Crystal record: Ti2Nb4Ni9 (C2/m)

This crystal was modelled from Ti2Ni3 (C2/m) by replacing 66.7% of the Ti by Nb in an ordered pattern, then rearranging the Nb and Ti atoms into a pattern of space group C2/m.

Method
Structure relaxed by r2SCAN in our DFT code. Also run on that structure: the hybrid HSE06 (our DFT code). Relaxed separately: PBEsol (our DFT code) and the machine-learned potential MACE-MPA-0.

Computing times, on virtual CPUs of a shared AMD EPYC server
Method | k-points | One run
r2SCAN (our DFT code) | 6×6×6 | 90 s on 2 CPUs
r2SCAN (VASP) | 6×6×6 | not given
PBEsol (our DFT code) | 6×6×6 | 1.7 min on 1 CPU
r2SCAN+rVV10 (our DFT code) | 6×6×6 | 59 s on 2 CPUs
HSE06 (our DFT code) | 6×6×6 | 2.3 min on 12 CPUs
HSE12s (our DFT code) | 6×6×6 | 2.4 min on 12 CPUs
MACE-MPA-0 | n/a | under 1 s on 1 CPU
One run is the wall time to compute the 15-atom cell from scratch, at fixed geometry with those k-points, plus any analysis of its bands, orbitals and charges, which differs between methods.

The properties listed below are for a state with no moment on Ni. HSE06 tends to make a metal's bands too wide and its moments too large, so a GGA is often nearer to measurement. The density of states is a broadened average over interpolated bands, and can be 20% or more from the value at the Fermi level itself.

Properties
Property | r2SCAN | HSE06 | PBEsol | MACE-MPA-0
Formation energy (eV/atom) | −0.171 | n/a | −0.213 | −0.197
Volume per atom (Å³) | 13.12 | n/a | 12.91 | 13.48
Bulk modulus (GPa) | n/a | n/a | 199 | 168
Density of states within 0.4 eV of E_F (states/eV per atom) | 0.91 | 0.65 | 0.96 | n/a
Shear modulus (GPa) | n/a | n/a | 56 | 58
Debye temperature from elasticity (K) | n/a | n/a | 366 | 374

It has no band gap in r2SCAN, and the states at the Fermi level are mainly Ni d and Nb d. It has none in HSE06 or HSE12s either.

Stability
At 0 K, PBEsol finds no imaginary vibration at the zone centre. In r2SCAN another ordering, of space group Cm, lies 3 meV/atom lower.

Structure
The crystal is monoclinic, C2/m (No. 12), with a = 8.409 Å, b = 11.071 Å, c = 5.960 Å, β = 134.8°. Its sites are Nb 8j (0.079, 0.3342, 0.361); Ti 4i (0.071, 0, 0.350); Ni 4g (0, 0.1637, 0), 2b (0, 1/2, 0), 8j (0.304, 0.3344, 0.205), 4i (0.299, 0, 0.195).